Crystal record: In8N2As4BiSb (Cm)

In8N2As4BiSb was modelled from In4NAs2Sb (P3m1; itself made from InAs by substitution) by replacing 50% of the Sb by Bi in an ordered pattern.

VASP relaxed the cell in r2SCAN, with PBE PAW potentials (N, As, In_d, Sb, Bi_d), a 520 eV cutoff, Gaussian smearing of 0.1 eV. A copy was also relaxed with PBEsol (VASP) and the machine-learned potential PET-OMAD-S.

Computing times, on virtual CPUs of a shared Intel Xeon server
Method | k-points | One run
r2SCAN (VASP) | 7×7×7 | 10 min on 16 CPUs
PBEsol (VASP) | 7×7×7 | 6.2 min on 16 CPUs
PET-OMAD-S | n/a | under 1 s on 1 CPU
One run is the wall time to compute the 16-atom cell from scratch, at fixed geometry with those k-points, plus any analysis of its bands, orbitals and charges, which differs between methods.

The density of states is a broadened average over interpolated bands, and can be 20% or more from the value at the Fermi level itself.

Formation energy (eV/atom): r2SCAN gives −0.033, PBEsol gives 0.104, PET-OMAD-S gives 0.102
Volume per atom (Å³): r2SCAN gives 26.80, PBEsol gives 26.42, PET-OMAD-S gives 26.43
Density of states within 0.4 eV of E_F (states/eV per atom): r2SCAN gives 0.14, PBEsol gives 0.18

It has no band gap in r2SCAN.

At 0 K, PET-OMAD-S finds a vibration that is very soft or unstable.

Monoclinic, Cm (No. 8), with a = 29.230 Å, b = 4.185 Å, c = 7.235 Å, β = 104.3°
N 2a (0.2130, 0, 0.211), 2a (0.7135, 0, 0.714)
As 2a (0.6019, 0, 0.269), 2a (0.1007, 0, 0.766), 2a (0.4743, 0, 0.473), 2a (0.9737, 0, 0.976)
In 2a (0.1362, 0, 0.134), 2a (0.6368, 0, 0.639), 2a (0.5091, 0, 0.175), 2a (0.0079, 0, 0.676), 2a (0.3824, 0, 0.379), 2a (0.8812, 0, 0.888), 2a (0.7264, 0, 0.392), 2a (0.2292, 0, 0.896)
Bi 2a (0.8316, 0, 0.499)
Sb 2a (0.3330, 0, 0.000)